Relaxed structures: KLiNb2S6

In KLiNb2S6, every K atom was replaced by Na, Rb or Cs. Each began in the structure of KLiNb2S6, and the atoms and the lattice relaxed within its symmetry.

KLiNb2S6 (R32), unstable to distortion according to a learned potential, relaxed in LDA (VASP):
{"group": "R32", "cell": {"a": 6.569, "c": 16.22}, "sites": [["K", "3b", 0, 0, 0.5], ["Li", "3a", 0, 0, 0], ["Nb", "6c", 0, 0, 0.2516], ["S", "9d", 0, 0.6273, 0], ["S", "9e", 0, 0.4443, 0.5]]}

NaLiNb2S6 (R32), unstable to distortion according to a learned potential, relaxed in PBEsol (Quantum ESPRESSO):
{"group": "R32", "cell": {"a": 6.521, "c": 16.164}, "sites": [["Li", "3a", 0, 0, 0], ["Na", "3b", 0, 0, 0.5], ["Nb", "6c", 0, 0, 0.251], ["S", "9d", 0, 0.6247, 0], ["S", "9e", 0, 0.4138, 0.5]]}

CsLiNb2S6 (R32), unstable to distortion according to a learned potential, relaxed in LDA (VASP):
{"group": "R32", "cell": {"a": 6.641, "c": 16.456}, "sites": [["Cs", "3b", 0, 0, 0.5], ["Li", "3a", 0, 0, 0], ["Nb", "6c", 0, 0, 0.2513], ["S", "9d", 0, 0.622, 0], ["S", "9e", 0, 0.471, 0.5]]}
